Relaxed structures from a DFT study of interstitial Si in GaAs (F-43m)

They can include metastable forms, forms that only their symmetry keeps from distorting, and reference structures, such as a clean host or a free molecule. Many lattices were held, and may come from another functional.

A supercell with the defect (32 As, 32 Ga and 1 Si atoms, charge +2), relaxed in r2SCAN:
65
Lattice="0 11.3437 0 -11.3437 0 0 0 0 11.3437" pbc="T T T"
Si -8.508 0.002 -0.001
Ga -5.544 0.002 0
Ga -0.128 0.002 -0.001
Ga -2.836 2.848 -0.001
Ga -8.508 2.966 0
Ga -5.662 5.674 -0.001
Ga -0.01 5.674 -0.001
Ga -8.508 8.381 -0.001
Ga -2.836 8.499 -0.001
As -9.951 1.445 1.442
As -4.229 1.442 1.439
As -7.068 4.281 1.439
As -1.43 4.268 1.41
As -9.948 7.067 1.439
As -4.242 7.08 1.41
As -7.065 9.903 1.442
As -1.443 9.905 1.439
Ga -2.836 0.002 2.846
Ga -5.664 2.846 2.843
Ga -8.508 5.674 2.846
Ga -2.836 5.674 2.845
Ga -0.008 8.502 2.843
Ga -0.073 2.911 2.909
Ga -5.599 8.436 2.909
Ga -8.508 0.002 2.964
As -7.068 1.442 4.278
As -1.43 1.412 4.265
As -9.918 4.268 4.265
As -4.252 4.258 4.256
As -7.098 7.079 4.265
As -1.421 7.09 4.256
As -9.948 9.905 4.278
As -4.242 9.935 4.265
Ga -5.662 0.002 5.671
Ga -0.01 0.002 5.671
Ga -8.508 2.848 5.671
Ga -2.836 2.847 5.671
Ga -5.662 5.674 5.671
Ga -0.01 5.674 5.671
Ga -8.508 8.499 5.671
Ga -2.836 8.5 5.671
As -9.948 1.442 7.064
As -4.242 1.412 7.077
As -7.098 4.268 7.077
As -1.421 4.258 7.087
As -9.918 7.079 7.077
As -4.252 7.09 7.087
As -7.068 9.905 7.064
As -1.43 9.935 7.077
Ga -8.508 0.002 8.379
Ga -5.599 2.911 8.434
Ga -0.073 8.436 8.434
Ga -2.836 0.002 8.497
Ga -0.008 2.846 8.499
Ga -8.508 5.674 8.497
Ga -2.836 5.674 8.497
Ga -5.664 8.502 8.499
As -7.065 1.445 9.9
As -1.443 1.442 9.903
As -9.948 4.281 9.903
As -4.242 4.268 9.933
As -7.068 7.067 9.903
As -1.43 7.079 9.933
As -9.951 9.903 9.9
As -4.229 9.905 9.903

A supercell with the defect (108 As, 108 Ga and 1 Si atoms, charge +2), relaxed in r2SCAN:
217
Lattice="0 17.0155 0 -17.0155 0 0 0 0 17.0155" pbc="T T T"
Si -14.181 -0.001 0.001
Ga -5.672 0 0
Ga -0.14 0 0
Ga -2.863 2.849 0.005
Ga -5.672 5.68 -0.001
Ga -0.013 5.699 0.005
Ga -14.18 8.508 0
Ga -8.5 8.508 -0.001
Ga -2.844 8.508 0
Ga -11.331 11.317 0.005
Ga -5.672 11.336 0
Ga -14.179 14.04 0
Ga -8.481 14.167 0.005
As -15.621 1.447 1.441
As -9.887 1.442 1.442
As -4.262 1.42 1.421
As -12.738 4.292 1.442
As -7.083 4.263 1.422
As -1.438 4.273 1.409
As -15.6 7.098 1.421
As -9.917 7.097 1.422
As -4.26 7.094 1.419
As -12.76 9.917 1.421
As -7.086 9.92 1.419
As -1.428 9.919 1.423
As -15.622 12.724 1.443
As -9.907 12.742 1.41
As -4.261 12.752 1.423
As -12.733 15.574 1.441
As -7.081 15.595 1.421
As -1.456 15.573 1.443
Ga -2.863 0.005 2.849
Ga -11.333 2.846 2.845
Ga -5.673 2.842 2.841
Ga -14.185 5.699 2.849
Ga -8.503 5.677 2.839
Ga -2.851 5.686 2.846
Ga -11.338 8.506 2.841
Ga -5.672 8.508 2.841
Ga -0.006 8.509 2.842
Ga -14.174 11.317 2.849
Ga -8.493 11.329 2.846
Ga -2.841 11.339 2.839
Ga -5.67 14.174 2.842
Ga -0.011 14.169 2.847
Ga -8.481 17.01 2.849
Ga -0.082 2.921 2.918
Ga -11.259 14.098 2.918
Ga -14.179 0 2.976
As -12.737 1.443 4.291
As -7.083 1.422 4.263
As -1.436 1.408 4.272
As -15.589 4.273 4.273
As -9.92 4.259 4.259
As -4.257 4.257 4.258
As -12.758 7.097 4.263
As -7.089 7.091 4.257
As -1.422 7.093 4.258
As -15.602 9.919 4.263
As -9.923 9.922 4.258
As -4.256 9.924 4.257
As -12.771 12.744 4.272
As -7.087 12.758 4.258
As -1.425 12.755 4.26
As -15.622 15.573 4.291
As -9.907 15.606 4.273
As -4.261 15.593 4.263
Ga -5.672 0 5.68
Ga -0.013 0.005 5.699
Ga -14.185 2.849 5.699
Ga -8.503 2.839 5.676
Ga -2.85 2.846 5.686
Ga -11.34 5.677 5.676
Ga -5.673 5.676 5.676
Ga -0.01 5.686 5.686
Ga -14.179 8.508 5.68
Ga -8.504 8.506 5.676
Ga -2.84 8.509 5.676
Ga -11.334 11.33 5.686
Ga -5.671 11.34 5.676
Ga -0.004 11.339 5.677
Ga -14.174 14.166 5.699
Ga -8.493 14.17 5.686
Ga -2.841 14.176 5.677
Ga -11.331 17.01 5.699
As -15.6 1.42 7.098
As -9.917 1.422 7.096
As -4.259 1.417 7.095
As -12.758 4.263 7.096
As -7.089 4.256 7.091
As -1.422 4.257 7.093
As -15.599 7.094 7.095
As -9.923 7.091 7.091
As -4.256 7.09 7.091
As -12.762 9.921 7.095
As -7.089 9.924 7.091
As -1.422 9.924 7.092
As -15.602 12.752 7.097
As -9.923 12.758 7.093
As -4.256 12.758 7.092
As -12.76 15.595 7.098
As -7.086 15.596 7.095
As -1.428 15.593 7.097
Ga -14.18 0 8.508
Ga -8.5 0.001 8.507
Ga -2.844 0 8.508
Ga -11.337 2.842 8.505
Ga -5.672 2.841 8.507
Ga -0.006 2.842 8.509
Ga -14.179 5.679 8.507
Ga -8.503 5.676 8.506
Ga -2.84 5.676 8.509
Ga -11.338 8.508 8.507
Ga -5.672 8.508 8.507
Ga -0.005 8.508 8.508
Ga -14.179 11.336 8.508
Ga -8.504 11.34 8.509
Ga -2.84 11.34 8.506
Ga -11.338 14.174 8.509
Ga -5.672 14.175 8.508
Ga -0.006 14.174 8.506
As -12.759 1.421 9.917
As -7.085 1.418 9.921
As -1.427 1.422 9.919
As -15.602 4.263 9.919
As -9.922 4.258 9.922
As -4.255 4.256 9.925
As -12.762 7.095 9.921
As -7.089 7.091 9.924
As -1.421 7.091 9.925
As -15.599 9.92 9.921
As -9.923 9.924 9.925
As -4.256 9.924 9.925
As -12.758 12.753 9.919
As -7.089 12.759 9.925
As -1.422 12.758 9.923
As -15.6 15.595 9.917
As -9.917 15.594 9.919
As -4.26 15.596 9.921
Ga -11.331 0.006 11.316
Ga -5.672 0.001 11.336
Ga -14.174 2.849 11.316
Ga -8.493 2.847 11.329
Ga -2.84 2.839 11.339
Ga -11.333 5.687 11.329
Ga -5.67 5.676 11.339
Ga -0.003 5.677 11.339
Ga -14.179 8.508 11.336
Ga -8.503 8.51 11.339
Ga -2.84 8.506 11.34
Ga -11.34 11.34 11.339
Ga -5.673 11.34 11.34
Ga -0.01 11.329 11.329
Ga -14.185 14.167 11.316
Ga -8.503 14.177 11.339
Ga -2.851 14.17 11.329
Ga -0.013 17.01 11.316
As -15.622 1.442 12.723
As -9.907 1.408 12.742
As -12.772 4.273 12.742
As -15.589 12.742 12.743
As -12.738 15.573 12.723
As -1.438 15.606 12.743
As -4.261 1.422 12.753
As -7.087 4.257 12.758
As -1.423 4.259 12.756
As -15.602 7.097 12.753
As -9.922 7.093 12.758
As -4.255 7.091 12.759
As -12.758 9.919 12.753
As -7.089 9.924 12.759
As -1.422 9.922 12.759
As -9.92 12.756 12.756
As -4.258 12.758 12.759
As -7.083 15.594 12.753
Ga -14.178 0.002 14.038
Ga -11.261 2.919 14.097
Ga -0.082 14.098 14.095
Ga -8.48 0.006 14.167
Ga -5.669 2.842 14.173
Ga -0.009 2.846 14.169
Ga -14.174 5.7 14.167
Ga -8.493 5.687 14.169
Ga -2.84 5.677 14.176
Ga -11.337 8.51 14.173
Ga -5.672 8.508 14.174
Ga -0.006 8.506 14.174
Ga -14.185 11.317 14.167
Ga -8.503 11.34 14.176
Ga -2.85 11.33 14.17
Ga -11.333 14.17 14.169
Ga -5.673 14.174 14.174
Ga -2.863 17.01 14.167
As -12.732 1.447 15.568
As -7.081 1.421 15.595
As -1.456 1.443 15.573
As -15.622 4.292 15.573
As -9.907 4.273 15.608
As -4.261 4.263 15.593
As -12.759 7.099 15.595
As -7.085 7.095 15.598
As -1.427 7.097 15.594
As -15.6 9.917 15.596
As -9.917 9.919 15.593
As -4.259 9.921 15.598
As -12.737 12.724 15.573
As -1.436 12.744 15.607
As -7.083 12.753 15.594
As -15.621 15.575 15.569
As -9.887 15.573 15.573
As -4.262 15.595 15.596
Ga -11.203 0.002 17.014
Ga -8.48 2.849 17.009
Ga -14.178 2.977 17.014
Ga -11.331 5.7 17.009
Ga -0.013 11.317 17.01
Ga -2.863 14.166 17.01

A supercell with the defect (32 As, 32 Ga and 1 Si atoms, charge +2), relaxed in HSE06 with r2SCAN's correction to the forces for the k-mesh:
65
Lattice="0 11.3332 0 -11.3332 0 0 0 0 11.3332" pbc="T T T"
Si -8.501 0 0
Ga -5.544 0 0
Ga -0.124 0 -0.001
Ga -2.834 2.843 0
Ga -8.5 2.956 0
Ga -5.658 5.666 0
Ga -0.009 5.667 0
Ga -8.5 8.376 0
Ga -2.834 8.491 0
As -9.944 1.445 1.443
As -4.227 1.439 1.437
As -7.062 4.274 1.437
As -1.428 4.263 1.407
As -9.938 7.06 1.437
As -4.237 7.072 1.407
As -7.056 9.89 1.443
As -1.44 9.896 1.437
Ga -2.834 0 2.842
Ga -5.659 2.842 2.842
Ga -8.5 5.667 2.842
Ga -2.834 5.667 2.843
Ga -0.008 8.492 2.841
Ga -0.075 2.908 2.908
Ga -5.593 8.425 2.908
Ga -8.5 0 2.957
As -7.061 1.439 4.273
As -1.429 1.409 4.262
As -9.908 4.263 4.261
As -4.247 4.253 4.252
As -7.091 7.071 4.262
As -1.419 7.082 4.251
As -9.937 9.896 4.273
As -4.237 9.926 4.261
Ga -5.658 0 5.667
Ga -0.009 0 5.666
Ga -8.5 2.843 5.667
Ga -2.834 2.842 5.667
Ga -5.658 5.666 5.667
Ga -0.01 5.667 5.666
Ga -8.5 8.491 5.667
Ga -2.834 8.49 5.666
As -9.938 1.439 7.059
As -4.238 1.41 7.071
As -7.091 4.262 7.071
As -1.419 4.253 7.08
As -9.908 7.072 7.07
As -4.247 7.082 7.08
As -7.062 9.896 7.059
As -1.428 9.926 7.07
Ga -8.5 0 8.377
Ga -5.594 2.907 8.426
Ga -0.076 8.425 8.425
Ga -2.834 0 8.491
Ga -0.009 2.842 8.492
Ga -8.5 5.666 8.491
Ga -2.834 5.667 8.491
Ga -5.659 8.492 8.492
As -7.057 1.444 9.889
As -1.44 1.439 9.894
As -9.938 4.274 9.894
As -4.238 4.262 9.923
As -7.061 7.06 9.894
As -1.429 7.071 9.924
As -9.944 9.89 9.889
As -4.226 9.896 9.894

A supercell with the defect (32 As, 32 Ga and 1 Si atoms, charge +2), relaxed in PBEsol with r2SCAN's correction to the forces for the k-mesh:
65
Lattice="0 11.3667 0 -11.3667 0 0 0 0 11.3667" pbc="T T T"
Si -8.525 0 0
Ga -5.567 0 0
Ga -0.117 0 0
Ga -2.842 2.849 0
Ga -8.525 2.958 0
Ga -5.676 5.683 0
Ga -0.008 5.683 0
Ga -8.525 8.408 0
Ga -2.842 8.517 0
As -4.239 1.443 1.442
As -7.082 4.286 1.442
As -1.434 4.276 1.411
As -9.967 7.082 1.442
As -4.249 7.091 1.411
As -1.443 9.924 1.442
As -9.975 1.451 1.45
As -7.074 9.917 1.45
Ga -2.842 0 2.85
Ga -8.525 5.683 2.85
Ga -5.676 2.849 2.85
Ga -0.076 2.917 2.917
Ga -2.842 5.683 2.853
Ga -5.608 8.449 2.917
Ga -0.008 8.517 2.85
Ga -8.525 0 2.959
As -7.082 1.443 4.285
As -1.434 1.412 4.276
As -9.936 4.276 4.276
As -4.26 4.265 4.265
As -7.113 7.091 4.276
As -1.423 7.102 4.265
As -9.967 9.924 4.285
As -4.249 9.956 4.276
Ga -5.676 0 5.684
Ga -0.008 0 5.684
Ga -8.525 2.849 5.684
Ga -2.842 2.852 5.684
Ga -5.673 5.683 5.684
Ga -0.011 5.683 5.684
Ga -8.525 8.517 5.684
Ga -2.842 8.514 5.684
As -9.967 1.443 7.081
As -4.249 1.412 7.09
As -7.113 4.276 7.09
As -1.423 4.265 7.101
As -9.936 7.091 7.09
As -4.26 7.102 7.101
As -7.082 9.924 7.081
As -1.434 9.956 7.09
Ga -8.525 0 8.409
Ga -5.608 2.917 8.45
Ga -0.076 8.449 8.45
Ga -2.842 0 8.518
Ga -0.008 2.849 8.517
Ga -8.525 5.683 8.518
Ga -2.842 5.683 8.515
Ga -5.676 8.517 8.517
As -1.443 1.443 9.924
As -7.074 1.451 9.916
As -9.967 4.286 9.924
As -7.082 7.082 9.924
As -9.975 9.917 9.916
As -4.239 9.924 9.924
As -4.249 4.276 9.955
As -1.434 7.091 9.955
